Relaxed structures: RuS2

In RuS2, every Ru atom was replaced by Fe, Rh or Os. Each began in the structure of RuS2, and the atoms and the lattice relaxed within its symmetry.

RhS2 (Pa-3), relaxed in PBEsol (VASP):
{"group": "Pa-3", "cell": {"a": 5.664}, "sites": [["Rh", "4a", 0, 0, 0], ["S", "8c", 0.1153, 0.6153, 0.8847]]}

RhS2 (Pa-3), relaxed in PBE (GPAW):
{"group": "Pa-3", "cell": {"a": 5.776}, "sites": [["Rh", "4a", 0, 0, 0], ["S", "8c", 0.1098, 0.6098, 0.8902]]}

FeS2 (Pa-3), held on the lattice of RuS2, relaxed in PBEsol (VASP) (doubtful):
{"group": "Pa-3", "cell": {"a": 5.579}, "sites": [["Fe", "4a", 0, 0, 0], ["S", "8c", 0.1166, 0.6166, 0.8834]]}

FeS2 (Pa-3), held on the lattice of RuS2, relaxed in PBE (GPAW) (doubtful):
{"group": "Pa-3", "cell": {"a": 5.65}, "sites": [["Fe", "4a", 0, 0, 0], ["S", "8c", 0.1157, 0.6157, 0.8843]]}
